Relaxed structures: HfTaSi

The outermost plane of Ta on both faces of a (100) film of HfTaSi was replaced by Zr, Nb or Mo. The film has 18 atoms in its cell. They relaxed, at the in-plane lattice that an earlier step gave it.

A (100) film of HfTaSi, about 11 Å thick (on the ordered crystal's own axes), relaxed in PBEsol:
18
Lattice="3.7807 0 0 0 7.3026 0 0 0 22.4532" pbc="T T F"
Ta 0 0.093 6.443
Si 1.89 5.457 6.487
Hf 1.89 2.663 6.713
Ta 1.89 0.046 8.347
Si 0 1.941 8.426
Hf 0 4.681 8.388
Hf 1.89 2.649 10.306
Si 1.89 5.389 10.269
Ta 0 7.29 10.279
Hf 0 4.654 12.147
Ta 1.89 0.012 12.174
Si 0 1.914 12.184
Si 1.89 5.362 14.027
Hf 1.89 2.621 14.065
Ta 0 7.256 14.106
Hf 0 4.64 15.741
Si 0 1.846 15.966
Ta 1.89 7.21 16.01

A (100) film of HfTaSi, about 11 Å thick (on the ordered crystal's own axes), with Zr for the outermost Ta, relaxed in PBEsol:
18
Lattice="3.7807 0 0 0 7.3026 0 0 0 22.5686" pbc="T T F"
Zr 0 0.076 6.256
Si 1.89 5.398 6.596
Hf 1.89 2.702 6.784
Ta 1.89 0.026 8.369
Si 0 1.902 8.455
Hf 0 4.662 8.476
Si 1.89 5.397 10.331
Ta 0 7.301 10.324
Hf 1.89 2.645 10.35
Ta 1.89 0.001 12.244
Si 0 1.905 12.237
Hf 0 4.658 12.218
Hf 1.89 2.64 14.092
Si 1.89 5.4 14.114
Ta 0 7.277 14.199
Hf 0 4.6 15.785
Si 0 1.904 15.972
Zr 1.89 7.226 16.313

A (100) film of HfTaSi, about 11 Å thick (on the ordered crystal's own axes), with Nb for the outermost Ta, relaxed in PBEsol:
18
Lattice="3.7807 0 0 0 7.3026 0 0 0 22.5686" pbc="T T F"
Nb 0 0.092 6.492
Si 1.89 5.455 6.558
Hf 1.89 2.686 6.789
Ta 1.89 0.044 8.396
Si 0 1.938 8.485
Hf 0 4.681 8.458
Si 1.89 5.392 10.331
Ta 0 7.291 10.335
Hf 1.89 2.649 10.363
Ta 1.89 0.012 12.234
Si 0 1.91 12.238
Hf 0 4.654 12.206
Hf 1.89 2.621 14.111
Si 1.89 5.365 14.083
Ta 0 7.259 14.173
Hf 0 4.616 15.779
Si 0 1.847 16.011
Nb 1.89 7.211 16.076

A (100) film of HfTaSi, about 11 Å thick (on the ordered crystal's own axes), with Mo for the outermost Ta, relaxed in PBEsol:
18
Lattice="3.7807 0 0 0 7.3026 0 0 0 22.5686" pbc="T T F"
Si 1.89 5.499 6.503
Mo 0 0.096 6.636
Hf 1.89 2.693 6.793
Ta 1.89 0.044 8.397
Hf 0 4.697 8.437
Si 0 1.958 8.49
Si 1.89 5.391 10.323
Ta 0 7.301 10.344
Hf 1.89 2.645 10.36
Ta 1.89 0.001 12.225
Si 0 1.912 12.245
Hf 0 4.657 12.209
Hf 1.89 2.606 14.132
Si 1.89 5.344 14.078
Ta 0 7.258 14.172
Hf 0 4.61 15.775
Mo 1.89 7.207 15.932
Si 0 1.804 16.065
